Relaxed structures: Mg6SnAl

Biaxial strain was applied to Mg6SnAl in the (100) plane. Positive strain is tensile. The atoms and the rest of the lattice relaxed, so that the only stress is the imposed one.

Mg6SnAl (P4/mmm), relaxed in vdW-DF2 (SIESTA):
{"group": "P4/mmm", "cell": {"a": 4.515, "c": 8.926}, "sites": [["Al", "1d", 0.5, 0.5, 0.5], ["Mg", "1a", 0, 0, 0], ["Mg", "1b", 0, 0, 0.5], ["Mg", "4i", 0, 0.5, 0.2618], ["Sn", "1c", 0.5, 0.5, 0]]}

Mg6SnAl (P4/mmm), +0.5% biaxial strain in the (100) plane, relaxed in r2SCAN (VASP):
{"group": "Pmmm", "cell": {"a": 4.393, "b": 4.428, "c": 8.82}, "sites": [["Al", "1h", 0.5, 0.5, 0.5], ["Mg", "1a", 0, 0, 0], ["Mg", "1c", 0, 0, 0.5], ["Mg", "2r", 0, 0.5, 0.2581], ["Mg", "2s", 0.5, 0, 0.2581], ["Sn", "1f", 0.5, 0.5, 0]]}

Mg6SnAl (P4/mmm), +0.5% biaxial strain in the (100) plane, relaxed in PBEsol (VASP):
{"group": "Pmmm", "cell": {"a": 4.4, "b": 4.436, "c": 8.797}, "sites": [["Al", "1h", 0.5, 0.5, 0.5], ["Mg", "1a", 0, 0, 0], ["Mg", "1c", 0, 0, 0.5], ["Mg", "2r", 0, 0.5, 0.2576], ["Mg", "2s", 0.5, 0, 0.2575], ["Sn", "1f", 0.5, 0.5, 0]]}

Mg6SnAl (P4/mmm), +0.5% biaxial strain in the (100) plane, relaxed in vdW-DF2 (SIESTA):
{"group": "Pmmm", "cell": {"a": 4.502, "b": 4.538, "c": 8.971}, "sites": [["Al", "1h", 0.5, 0.5, 0.5], ["Mg", "1a", 0, 0, 0], ["Mg", "1c", 0, 0, 0.5], ["Mg", "2r", 0, 0.5, 0.2622], ["Mg", "2s", 0.5, 0, 0.2616], ["Sn", "1f", 0.5, 0.5, 0]]}

Mg6SnAl (P4/mmm), +1% biaxial strain in the (100) plane, relaxed in r2SCAN (VASP):
{"group": "Pmmm", "cell": {"a": 4.378, "b": 4.45, "c": 8.864}, "sites": [["Al", "1h", 0.5, 0.5, 0.5], ["Mg", "1a", 0, 0, 0], ["Mg", "1c", 0, 0, 0.5], ["Mg", "2r", 0, 0.5, 0.2581], ["Mg", "2s", 0.5, 0, 0.2581], ["Sn", "1f", 0.5, 0.5, 0]]}

Mg6SnAl (P4/mmm), +1% biaxial strain in the (100) plane, relaxed in PBEsol (VASP):
{"group": "Pmmm", "cell": {"a": 4.381, "b": 4.458, "c": 8.841}, "sites": [["Al", "1h", 0.5, 0.5, 0.5], ["Mg", "1a", 0, 0, 0], ["Mg", "1c", 0, 0, 0.5], ["Mg", "2r", 0, 0.5, 0.2577], ["Mg", "2s", 0.5, 0, 0.2574], ["Sn", "1f", 0.5, 0.5, 0]]}

Mg6SnAl (P4/mmm), +1% biaxial strain in the (100) plane, relaxed in vdW-DF2 (SIESTA):
{"group": "Pmmm", "cell": {"a": 4.485, "b": 4.56, "c": 9.016}, "sites": [["Al", "1h", 0.5, 0.5, 0.5], ["Mg", "1a", 0, 0, 0], ["Mg", "1c", 0, 0, 0.5], ["Mg", "2r", 0, 0.5, 0.2625], ["Mg", "2s", 0.5, 0, 0.2617], ["Sn", "1f", 0.5, 0.5, 0]]}

Mg6SnAl (P4/mmm), +1.5% biaxial strain in the (100) plane, relaxed in r2SCAN (VASP):
{"group": "Pmmm", "cell": {"a": 4.356, "b": 4.472, "c": 8.907}, "sites": [["Al", "1h", 0.5, 0.5, 0.5], ["Mg", "1a", 0, 0, 0], ["Mg", "1c", 0, 0, 0.5], ["Mg", "2r", 0, 0.5, 0.2581], ["Mg", "2s", 0.5, 0, 0.258], ["Sn", "1f", 0.5, 0.5, 0]]}

Mg6SnAl (P4/mmm), +1.5% biaxial strain in the (100) plane, relaxed in PBEsol (VASP):
{"group": "Pmmm", "cell": {"a": 4.357, "b": 4.48, "c": 8.884}, "sites": [["Al", "1h", 0.5, 0.5, 0.5], ["Mg", "1a", 0, 0, 0], ["Mg", "1c", 0, 0, 0.5], ["Mg", "2r", 0, 0.5, 0.2577], ["Mg", "2s", 0.5, 0, 0.2573], ["Sn", "1f", 0.5, 0.5, 0]]}

Mg6SnAl (P4/mmm), +1.5% biaxial strain in the (100) plane, relaxed in vdW-DF2 (SIESTA):
{"group": "Pmmm", "cell": {"a": 4.461, "b": 4.583, "c": 9.06}, "sites": [["Al", "1h", 0.5, 0.5, 0.5], ["Mg", "1a", 0, 0, 0], ["Mg", "1c", 0, 0, 0.5], ["Mg", "2r", 0, 0.5, 0.2616], ["Mg", "2s", 0.5, 0, 0.2609], ["Sn", "1f", 0.5, 0.5, 0]]}

Mg6SnAl (P4/mmm), +1.5% biaxial strain in the (100) plane, other dimensions held, relaxed in r2SCAN (VASP):
{"group": "Pmmm", "cell": {"a": 4.406, "b": 4.472, "c": 8.907}, "sites": [["Al", "1h", 0.5, 0.5, 0.5], ["Mg", "1a", 0, 0, 0], ["Mg", "1c", 0, 0, 0.5], ["Mg", "2r", 0, 0.5, 0.2582], ["Mg", "2s", 0.5, 0, 0.2581], ["Sn", "1f", 0.5, 0.5, 0]]}

Mg6SnAl (P4/mmm), +1.5% biaxial strain in the (100) plane, other dimensions held, relaxed in PBEsol (VASP):
{"group": "Pmmm", "cell": {"a": 4.414, "b": 4.48, "c": 8.884}, "sites": [["Al", "1h", 0.5, 0.5, 0.5], ["Mg", "1a", 0, 0, 0], ["Mg", "1c", 0, 0, 0.5], ["Mg", "2r", 0, 0.5, 0.2577], ["Mg", "2s", 0.5, 0, 0.2575], ["Sn", "1f", 0.5, 0.5, 0]]}

Mg6SnAl (P4/mmm), +1.5% biaxial strain in the (100) plane, other dimensions held, relaxed in vdW-DF2 (SIESTA):
{"group": "Pmmm", "cell": {"a": 4.515, "b": 4.583, "c": 9.06}, "sites": [["Al", "1h", 0.5, 0.5, 0.5], ["Mg", "1a", 0, 0, 0], ["Mg", "1c", 0, 0, 0.5], ["Mg", "2r", 0, 0.5, 0.2615], ["Mg", "2s", 0.5, 0, 0.2613], ["Sn", "1f", 0.5, 0.5, 0]]}
